Mg3Cd4S5Se2 (R3m)

This crystal was built from Mg3Zn4S5Se2 (R3m; itself made from ZnS by substitution) by replacing Zn by Cd.

Method
The geometry is from r2SCAN (our DFT code, 500 eV cutoff) under symmetry constraints. Single-point runs followed with the hybrid HSE06 (our DFT code).

Computing times, on virtual CPUs of a shared AMD EPYC server
Method | k-points | One run
r2SCAN (our DFT code) | 7×7×7 | 2.9 min on 2 CPUs
MS-PBEl (VASP) | 7×7×7 | not given
r2SCAN+D4+SOC (our DFT code) | 7×7×7 | 2.1 min on 6 CPUs
HSE06 (our DFT code) | 4×4×4 | 64 s on 6 CPUs
r2SCAN0+SOC (our DFT code) | 4×4×4 | 6.8 min on 16 CPUs
One run is the wall time to compute the 14-atom cell from scratch, at fixed geometry with those k-points, plus any analysis of its bands, orbitals and charges, which differs between methods.

The formation energy's elemental references include the S8 molecule. For the thermal conductivity, force constants were fitted to randomly displaced supercells, with k-meshes of their own, for the phonons' Boltzmann equation with three-phonon, four-phonon and isotope scattering. The crystal is perfect, ordered and at its 0 K volume, and conduction and scattering by electrons are left out. With r2SCAN or PBEsol, half of about 90 measured crystals came within a fifth and nine in ten within a factor of 2, not counting the softest and most anharmonic, for which no value is given. A random alloy can conduct several times less than an ordered one, and tens of times less if its masses differ widely. A learned potential lacks long-range dipole forces, and is typically 10 to 25% from DFT.

Structure
The crystal is trigonal, R3m (No. 160, hexagonal axes), with a = 4.154 Å, c = 70.884 Å. Its sites are Mg 3a (0, 0, 0.9999), 3a (0, 0, 0.4745), 3a (0, 0, 0.7152); S 3a (0, 0, 0.9653), 3a (0, 0, 0.2507), 3a (0, 0, 0.5362), 3a (0, 0, 0.4400), 3a (0, 0, 0.0585); Cd 3a (0, 0, 0.2866), 3a (0, 0, 0.5721), 3a (0, 0, 0.1908), 3a (0, 0, 0.0945); Se 3a (0, 0, 0.1534), 3a (0, 0, 0.6789).

Properties
Method | Band gap (eV) | Formation energy (eV/atom) | Volume per atom (Å³) | Mean lattice thermal conductivity at 300 K (W/(m K))
r2SCAN | 2.04 | −1.132 | 25.23 | 7.87
HSE06 | 2.58 | n/a | n/a | n/a

In r2SCAN the gap is direct; the valence edge is mainly S p; the conduction edge is mainly Cd s and S s. r2SCAN0 typically makes a semiconductor's gap 0.7 eV too wide. The hybrid r2SCAN0+SOC in our DFT code disagrees on the band gap, giving 3.49 eV.

Stability
At 0 K, r2SCAN finds no imaginary vibration at the zone centre, though PBEsol in our DFT code finds a vibration that is very soft or unstable.